Relaxed structures: CsVS3

The outermost plane of S on both faces of a (100) film of CsVS3 was replaced by O, Se or Te. The film has 20 atoms in its cell. They relaxed, at the in-plane lattice that an earlier step gave it.

A (100) film of CsVS3, about 10 Å thick (on the ordered crystal's own axes), spin-polarized, relaxed in PBEsol:
20
Lattice="7.0659 -0.0008 0 -2.3301 7.4112 0 0 0 21.8839" pbc="T T F"
S -0.072 3.01 6.501
Cs 3.472 2.458 6.903
S 1.324 6.227 7.275
S 4.714 5.554 7.464
V -0.263 4.796 7.596
Cs 0.303 0.961 9.287
S 3.687 5.178 9.372
V 1.597 5.892 9.564
S -0.095 4.358 9.695
S 3.664 0.588 10.089
S 2.03 5.149 11.795
S 5.789 1.379 12.189
V 1.767 7.256 12.32
S 2.006 0.56 12.512
Cs 5.391 4.776 12.597
V 5.957 0.941 14.288
S 0.98 0.183 14.42
S 2.039 6.921 14.609
Cs 2.222 3.279 14.981
S 5.766 2.728 15.383

A (100) film of CsVS3, about 10 Å thick (on the ordered crystal's own axes), spin-polarized, relaxed in r2SCAN (doubtful):
20
Lattice="7.0659 -0.0008 0 -2.3301 7.4112 0 0 0 21.8839" pbc="T T F"
S -0.205 2.937 6.376
Cs 3.347 2.383 6.741
S 1.199 6.204 7.146
S 4.602 5.552 7.353
V -0.353 4.725 7.481
S 3.692 5.11 9.223
Cs 0.296 0.924 9.308
V 1.563 5.882 9.472
S -0.118 4.326 9.608
S 3.69 0.574 10.105
S 2.004 5.163 11.779
S 5.812 1.411 12.276
V 1.801 7.267 12.412
Cs 5.397 4.814 12.576
S 2.001 0.627 12.661
V 6.047 1.012 14.403
S 1.092 0.185 14.531
S 2.165 6.945 14.738
Cs 2.347 3.354 15.142
S 5.898 2.801 15.508

A (100) film of CsVS3, about 10 Å thick (on the ordered crystal's own axes), with O for the outermost S, spin-polarized, relaxed in PBEsol:
20
Lattice="7.0659 -0.0008 0 -2.3301 7.4112 0 0 0 21.8817" pbc="T T F"
Cs 3.074 2.477 7.047
O 0.076 3.097 7.008
S 1.399 6 7.295
S 4.762 5.281 7.517
V -0.182 4.554 7.71
Cs 0.153 0.874 9.136
S 3.736 5.09 9.466
V 1.631 5.801 9.606
S -0.028 4.27 9.854
S 3.577 0.511 10.005
S 2.116 5.226 11.876
S 5.722 1.467 12.027
V 1.733 7.347 12.275
S 1.958 0.647 12.415
Cs -1.525 4.864 12.746
V 5.876 1.183 14.172
S 0.932 0.456 14.364
S 1.964 7.149 14.587
Cs 2.62 3.26 14.835
O 5.618 2.64 14.874

A (100) film of CsVS3, about 10 Å thick (on the ordered crystal's own axes), with O for the outermost S, spin-polarized, relaxed in r2SCAN (doubtful):
20
Lattice="7.0659 -0.0008 0 -2.3301 7.4112 0 0 0 21.8817" pbc="T T F"
Cs 3.105 2.188 6.904
O -0.016 2.932 6.91
S 1.252 5.889 7.127
S 4.666 5.167 7.391
V -0.244 4.386 7.614
Cs 0.197 0.733 9.207
S 3.748 4.905 9.297
V 1.622 5.689 9.489
S -0.03 4.138 9.768
S 3.662 0.437 9.998
S 2.032 5.3 11.884
S 5.724 1.599 12.114
V 4.071 0.048 12.393
S 1.946 0.832 12.584
Cs -1.569 5.005 12.674
V 5.938 1.351 14.268
S 1.028 0.57 14.491
S 2.112 7.26 14.755
O 5.71 2.805 14.971
Cs 2.588 3.549 14.977

A (100) film of CsVS3, about 10 Å thick (on the ordered crystal's own axes), with Se for the outermost S, relaxed in PBEsol:
20
Lattice="7.0659 -0.0008 0 -2.3301 7.4112 0 0 0 21.8817" pbc="T T F"
Se -0.023 2.996 6.374
Cs 3.52 2.439 6.825
S 1.259 6.29 7.379
S 4.695 5.556 7.5
V -0.265 4.815 7.654
Cs 0.394 0.911 9.318
S 3.654 5.106 9.384
S -0.065 4.255 9.713
V 1.6 5.853 9.694
S 3.793 0.602 10.025
S 1.901 5.135 11.857
S 5.759 1.482 12.168
V 1.763 7.295 12.187
S 2.039 0.631 12.497
Cs 5.3 4.827 12.563
V 5.959 0.922 14.228
S 0.998 0.181 14.382
S 2.105 6.858 14.503
Cs 2.174 3.298 15.057
Se 5.717 2.741 15.508

A (100) film of CsVS3, about 10 Å thick (on the ordered crystal's own axes), with Se for the outermost S, relaxed in r2SCAN:
20
Lattice="7.0659 -0.0008 0 -2.3301 7.4112 0 0 0 21.8817" pbc="T T F"
Se -0.058 3.02 6.252
Cs 3.479 2.418 6.633
S 1.202 6.315 7.316
S 4.657 5.576 7.401
V -0.308 4.825 7.56
Cs 0.422 0.92 9.308
S 3.619 5.074 9.307
S -0.116 4.277 9.63
V 1.598 5.852 9.68
S 3.828 0.607 10.028
S 1.866 5.13 11.854
V 1.766 7.296 12.202
S 5.81 1.461 12.251
S 2.075 0.663 12.575
Cs 5.272 4.817 12.574
V 6.002 0.913 14.322
S 1.037 0.161 14.481
S 2.162 6.833 14.566
Cs 2.215 3.319 15.249
Se 5.751 2.717 15.63
